Crystal record: Pd3PtCu2Al2 (Fmm2)

Pd3PtCu2Al2 was modelled from Pt2CuAl (P4/mmm) by relaxing it anew from a structure of space group Pmmm, then replacing 75% of the Pt by Pd in an ordered pattern.

Method
We optimised the atoms and lattice with plane-wave r2SCAN, keeping the symmetry. For comparison we relaxed it with the hybrid HSE06 and PBEsol.

Computing times, on virtual CPUs of a shared Intel Xeon server
Method | k-points | One run
r2SCAN | 9×9×9 | 3.3 min on 1 CPU
PBEsol | 9×9×9 | 2.7 min on 1 CPU
HSE06 | 7×7×7 | 77 s on 6 CPUs
One run is the wall time to compute the 8-atom cell from scratch, at fixed geometry with those k-points, plus any analysis of its bands, orbitals and charges, which differs between methods.

HSE06 tends to make a metal's bands too wide and its moments too large, so a GGA is often nearer to measurement. The density of states is a broadened average over interpolated bands, and can be 20% or more from the value at the Fermi level itself.

Properties
Property | Method and value
Formation energy (eV/atom) | r2SCAN gives −0.654, HSE06 gives −0.784, PBEsol gives −0.638
Volume per atom (Å³) | r2SCAN gives 13.62, HSE06 gives 13.71, PBEsol gives 13.45
Bulk modulus (GPa) | r2SCAN gives 184, HSE06 gives 171, PBEsol gives 190
Density of states within 0.4 eV of E_F (states/eV per atom) | r2SCAN gives 0.26, HSE06 gives 0.22, PBEsol gives 0.26
Shear modulus (GPa) | r2SCAN gives 56, PBEsol gives 68
Debye temperature from elasticity (K) | r2SCAN gives 323, PBEsol gives 354

It has no band gap in r2SCAN. It has none in HSE06 either. The force field EAM has no result, as it relaxes the crystal to another structure.

Stability
At 0 K, PBEsol finds no imaginary vibration at the zone centre. Its r2SCAN energy of mixing from Pt2CuAl and Pd2CuAl in the Pmmm structure is −6 meV/atom.

Structure
The crystal is orthorhombic (Fmm2). Its primitive cell in fractional coordinates:
a, b, c = 4.392, 4.392, 6.393 Å; α, β, γ = 107.39°, 107.39°, 97.45°
Al 0.2506 0.7506 0.5012
Al 0.7506 0.2506 0.5012
Cu 0.0003 0.5003 0.0005
Cu 0.5003 0.0003 0.0005
Pd 0.1256 0.1256 0.2512
Pd 0.626 0.626 0.252
Pd 0.3735 0.3735 0.747
Pt 0.8731 0.8731 0.7462